Relaxed structures: Sc2O

In Sc2O, every Sc atom was replaced by Ga, Y, In or La. Each began in the structure of Sc2O, and the atoms and the lattice relaxed within its symmetry.

Sc2O (P63mc), relaxed in r2SCAN+rVV10 (our DFT code):
{"group": "P6_3mc", "cell": {"a": 3.208, "c": 10.393}, "sites": [["O", "2b", "1/3", "2/3", 0.8671], ["Sc", "2a", 0, 0, 0.4845], ["Sc", "2b", "1/3", "2/3", 0.2479]]}

Sc2O (P63mc), relaxed in MS-PBEl (VASP):
{"group": "P6_3mc", "cell": {"a": 3.238, "c": 10.534}, "sites": [["O", "2b", "1/3", "2/3", 0.8674], ["Sc", "2a", 0, 0, 0.4861], ["Sc", "2b", "1/3", "2/3", 0.246]]}

Ga2O (P63mc), relaxed in r2SCAN (our DFT code):
{"group": "P6_3mc", "cell": {"a": 2.973, "c": 12.923}, "sites": [["Ga", "2a", 0, 0, 0.0553], ["Ga", "2b", "1/3", "2/3", 0.2407], ["O", "2b", "1/3", "2/3", 0.8035]]}

Ga2O (P63mc), relaxed in PBEsol (our DFT code):
{"group": "P6_3mc", "cell": {"a": 2.973, "c": 12.48}, "sites": [["Ga", "2a", 0, 0, 0.05], ["Ga", "2b", "1/3", "2/3", 0.2411], ["O", "2b", "1/3", "2/3", 0.8085]]}

Ga2O (P63mc), relaxed in r2SCAN+rVV10 (our DFT code):
{"group": "P6_3mc", "cell": {"a": 2.96, "c": 12.471}, "sites": [["Ga", "2a", 0, 0, 0.05], ["Ga", "2b", "1/3", "2/3", 0.2416], ["O", "2b", "1/3", "2/3", 0.808]]}

Ga2O (P63mc), relaxed in MS-PBEl (VASP):
{"group": "P6_3mc", "cell": {"a": 2.987, "c": 13.445}, "sites": [["Ga", "2a", 0, 0, 0.0628], ["Ga", "2b", "1/3", "2/3", 0.2378], ["O", "2b", "1/3", "2/3", 0.799]]}

Ga2O (P63mc), relaxed in HSE06 (our DFT code):
{"group": "P6_3mc", "cell": {"a": 2.995, "c": 13.625}, "sites": [["Ga", "2a", 0, 0, 0.062], ["Ga", "2b", "1/3", "2/3", 0.2401], ["O", "2b", "1/3", "2/3", 0.7975]]}

Y2O (P63mc), relaxed in r2SCAN (our DFT code):
{"group": "P6_3mc", "cell": {"a": 3.529, "c": 11.44}, "sites": [["O", "2b", "1/3", "2/3", 0.8671], ["Y", "2a", 0, 0, 0.4812], ["Y", "2b", "1/3", "2/3", 0.2513]]}

Y2O (P63mc), relaxed in PBEsol (our DFT code):
{"group": "P6_3mc", "cell": {"a": 3.484, "c": 11.331}, "sites": [["O", "2b", "1/3", "2/3", 0.8666], ["Y", "2a", 0, 0, 0.4816], ["Y", "2b", "1/3", "2/3", 0.2514]]}

Y2O (P63mc), relaxed in r2SCAN+rVV10 (our DFT code):
{"group": "P6_3mc", "cell": {"a": 3.517, "c": 11.399}, "sites": [["O", "2b", "1/3", "2/3", 0.867], ["Y", "2a", 0, 0, 0.4815], ["Y", "2b", "1/3", "2/3", 0.251]]}

Y2O (P63mc), relaxed in MS-PBEl (VASP):
{"group": "P6_3mc", "cell": {"a": 3.543, "c": 11.49}, "sites": [["O", "2b", "1/3", "2/3", 0.8676], ["Y", "2a", 0, 0, 0.4813], ["Y", "2b", "1/3", "2/3", 0.2507]]}

Y2O (P63mc), relaxed in HSE06 (our DFT code):
{"group": "P6_3mc", "cell": {"a": 3.524, "c": 11.419}, "sites": [["O", "2b", "1/3", "2/3", 0.8684], ["Y", "2a", 0, 0, 0.4797], ["Y", "2b", "1/3", "2/3", 0.2515]]}

In2O (P63mc), relaxed in r2SCAN (our DFT code):
{"group": "P6_3mc", "cell": {"a": 3.206, "c": 13.572}, "sites": [["In", "2a", 0, 0, 0.4824], ["In", "2b", "1/3", "2/3", 0.2524], ["O", "2b", "1/3", "2/3", 0.8647]]}

In2O (P63mc), relaxed in PBEsol (our DFT code):
{"group": "P6_3mc", "cell": {"a": 3.207, "c": 12.947}, "sites": [["In", "2a", 0, 0, 0.4879], ["In", "2b", "1/3", "2/3", 0.2478], ["O", "2b", "1/3", "2/3", 0.8639]]}

In2O (P63mc), relaxed in r2SCAN+rVV10 (our DFT code):
{"group": "P6_3mc", "cell": {"a": 3.181, "c": 13.287}, "sites": [["In", "2a", 0, 0, 0.4853], ["In", "2b", "1/3", "2/3", 0.2501], ["O", "2b", "1/3", "2/3", 0.8642]]}

In2O (P63mc), relaxed in MS-PBEl (VASP):
{"group": "P6_3mc", "cell": {"a": 3.22, "c": 13.322}, "sites": [["In", "2a", 0, 0, 0.4864], ["In", "2b", "1/3", "2/3", 0.2497], ["O", "2b", "1/3", "2/3", 0.8635]]}

In2O (P63mc), relaxed in HSE06 (our DFT code):
{"group": "P6_3mc", "cell": {"a": 3.214, "c": 13.666}, "sites": [["In", "2a", 0, 0, 0.4813], ["In", "2b", "1/3", "2/3", 0.2533], ["O", "2b", "1/3", "2/3", 0.8649]]}

La2O (P63mc), relaxed in PBEsol (our DFT code):
{"group": "P6_3mc", "cell": {"a": 3.711, "c": 12.351}, "sites": [["La", "2a", 0, 0, 0.4768], ["La", "2b", "1/3", "2/3", 0.2569], ["O", "2b", "1/3", "2/3", 0.866]]}

La2O (P63mc), relaxed in r2SCAN+rVV10 (our DFT code):
{"group": "P6_3mc", "cell": {"a": 3.77, "c": 12.444}, "sites": [["La", "2a", 0, 0, 0.4754], ["La", "2b", "1/3", "2/3", 0.2575], ["O", "2b", "1/3", "2/3", 0.8667]]}

La2O (P63mc), relaxed in MS-PBEl (VASP):
{"group": "P6_3mc", "cell": {"a": 3.784, "c": 12.506}, "sites": [["La", "2a", 0, 0, 0.4749], ["La", "2b", "1/3", "2/3", 0.258], ["O", "2b", "1/3", "2/3", 0.8667]]}

La2O (P63mc), relaxed in HSE06 (our DFT code):
{"group": "P6_3mc", "cell": {"a": 3.794, "c": 12.475}, "sites": [["La", "2a", 0, 0, 0.4739], ["La", "2b", "1/3", "2/3", 0.258], ["O", "2b", "1/3", "2/3", 0.8677]]}

In2O (P63mc), held on the lattice of Sc2O, relaxed in r2SCAN (our DFT code):
{"group": "P6_3mc", "cell": {"a": 3.218, "c": 10.42}, "sites": [["In", "2a", 0, 0, 0.0097], ["In", "2b", "1/3", "2/3", 0.2338], ["O", "2b", "1/3", "2/3", 0.8561]]}

In2O (P63mc), held on the lattice of Sc2O, relaxed in PBEsol (our DFT code):
{"group": "P6_3mc", "cell": {"a": 3.19, "c": 10.323}, "sites": [["In", "2a", 0, 0, 0.0076], ["In", "2b", "1/3", "2/3", 0.2314], ["O", "2b", "1/3", "2/3", 0.8607]]}

In2O (P63mc), held on the lattice of Sc2O, relaxed in r2SCAN+rVV10 (our DFT code):
{"group": "P6_3mc", "cell": {"a": 3.208, "c": 10.393}, "sites": [["In", "2a", 0, 0, 0.0094], ["In", "2b", "1/3", "2/3", 0.2332], ["O", "2b", "1/3", "2/3", 0.857]]}

In2O (P63mc), held on the lattice of Sc2O, relaxed in MS-PBEl (VASP):
{"group": "P6_3mc", "cell": {"a": 3.239, "c": 10.533}, "sites": [["In", "2a", 0, 0, 0.0092], ["In", "2b", "1/3", "2/3", 0.2328], ["O", "2b", "1/3", "2/3", 0.8576]]}

In2O (P63mc), held on the lattice of Sc2O, relaxed in HSE06 (our DFT code):
{"group": "P6_3mc", "cell": {"a": 3.221, "c": 10.361}, "sites": [["In", "2a", 0, 0, 0.0105], ["In", "2b", "1/3", "2/3", 0.2349], ["O", "2b", "1/3", "2/3", 0.8542]]}
